Relaxed structures: SiO2

Shear strain was applied to SiO2 between [0001] and [11-20]. The strain is the decrease of the right angle between them, in hundredths of a radian. Only the atoms relaxed in the strained cells.

SiO2 (P3221), relaxed in HSE06 (VASP):
{"group": "P3_221", "cell": {"a": 4.99, "c": 5.475}, "sites": [["O", "6c", 0.163, 0.7464, 0.536], ["Si", "3a", 0, 0.4777, "1/3"]]}

SiO2 (P3221), +1.5% shear strain between [0001] and [11-20], relaxed in HSE06 (VASP):
9
Lattice="0.0187 2.4972 -4.3252 0.0187 2.4972 4.3252 5.4782 0.0412 0" pbc="T T T"
O 2.558 2.298 -2.497
O 0.722 3.567 -1.105
O 4.42 1.68 -0.723
Si 0.022 2.605 -0.017
O 1.149 1.703 0.702
O 4.754 3.56 1.075
Si 1.834 1.223 2.078
Si 3.678 3.704 2.265
O 2.943 2.298 2.547

SiO2 (P3221), +1.5% shear strain between [0001] and [11-20], relaxed in PBEsol (VASP):
9
Lattice="0.0186 2.4792 -4.2941 0.0186 2.4792 4.2941 5.4527 0.0409 0" pbc="T T T"
O 2.481 2.204 -2.5
O 0.66 3.591 -1.153
O 4.329 1.697 -0.64
Si 0.022 2.624 -0.016
O 1.204 1.711 0.624
O 4.804 3.59 1.13
Si 1.825 1.194 2.029
Si 3.661 3.66 2.28
O 2.992 2.205 2.54

SiO2 (P3221), +1.5% shear strain between [0001] and [11-20], relaxed in r2SCAN (VASP):
9
Lattice="0.0185 2.4618 -4.2639 0.0185 2.4618 4.2639 5.4216 0.0406 0" pbc="T T T"
O 2.458 2.175 -2.482
O 0.649 3.57 -1.156
O 4.294 1.695 -0.625
Si 0.021 2.615 -0.015
O 1.204 1.705 0.61
O 4.787 3.57 1.136
Si 1.815 1.181 2.007
Si 3.641 3.63 2.271
O 2.984 2.176 2.519

SiO2 (P3221), +3% shear strain between [0001] and [11-20], relaxed in HSE06 (VASP):
9
Lattice="0.0374 2.4972 -4.3252 0.0374 2.4972 4.3252 5.4782 0.0824 0" pbc="T T T"
O 2.573 2.322 -2.471
O 0.726 3.59 -1.114
O 4.473 1.687 -0.741
Si 0.044 2.603 -0.034
O 1.189 1.735 0.698
O 4.746 3.572 1.055
Si 1.841 1.253 2.09
Si 3.705 3.717 2.271
O 2.952 2.323 2.572

SiO2 (P3221), +3% shear strain between [0001] and [11-20], relaxed in PBEsol (VASP):
9
Lattice="0.0372 2.4792 -4.2941 0.0372 2.4792 4.2941 5.4527 0.0818 0" pbc="T T T"
O 2.49 2.224 -2.478
O 0.667 3.612 -1.162
O 4.374 1.71 -0.652
Si 0.044 2.623 -0.032
O 1.242 1.739 0.619
O 4.805 3.61 1.115
Si 1.833 1.222 2.038
Si 3.688 3.674 2.286
O 3.003 2.226 2.559

SiO2 (P3221), +3% shear strain between [0001] and [11-20], relaxed in r2SCAN (VASP):
9
Lattice="0.037 2.4618 -4.2639 0.037 2.4618 4.2639 5.4216 0.0812 0" pbc="T T T"
O 2.468 2.196 -2.461
O 0.658 3.59 -1.164
O 4.336 1.709 -0.637
Si 0.043 2.614 -0.031
O 1.24 1.731 0.605
O 4.79 3.591 1.121
Si 1.823 1.208 2.015
Si 3.667 3.644 2.278
O 2.995 2.198 2.537

SiO2 (P3221), +4.5% shear strain between [0001] and [11-20], relaxed in HSE06 (VASP):
9
Lattice="0.056 2.4972 -4.3252 0.056 2.4972 4.3252 5.4782 0.1236 0" pbc="T T T"
O 2.588 2.349 -2.442
O 0.733 3.613 -1.12
O 4.531 1.692 -0.766
Si 0.066 2.6 -0.052
O 1.227 1.768 0.699
O 4.73 3.582 1.027
Si 1.849 1.285 2.104
Si 3.732 3.731 2.276
O 2.961 2.349 2.598

SiO2 (P3221), +4.5% shear strain between [0001] and [11-20], relaxed in PBEsol (VASP):
9
Lattice="0.0558 2.4792 -4.2941 0.0558 2.4792 4.2941 5.4527 0.1227 0" pbc="T T T"
O 2.499 2.245 -2.453
O 0.677 3.633 -1.168
O 4.422 1.721 -0.668
Si 0.066 2.622 -0.048
O 1.279 1.768 0.617
O 4.802 3.629 1.095
Si 1.84 1.25 2.048
Si 3.714 3.688 2.292
O 3.014 2.248 2.579

SiO2 (P3221), +4.5% shear strain between [0001] and [11-20], relaxed in r2SCAN (VASP):
9
Lattice="0.0555 2.4618 -4.2639 0.0555 2.4618 4.2639 5.4216 0.1218 0" pbc="T T T"
O 2.477 2.216 -2.439
O 0.669 3.61 -1.17
O 4.38 1.723 -0.65
Si 0.065 2.613 -0.046
O 1.275 1.758 0.603
O 4.79 3.61 1.105
Si 1.831 1.235 2.025
Si 3.693 3.659 2.283
O 3.006 2.219 2.554
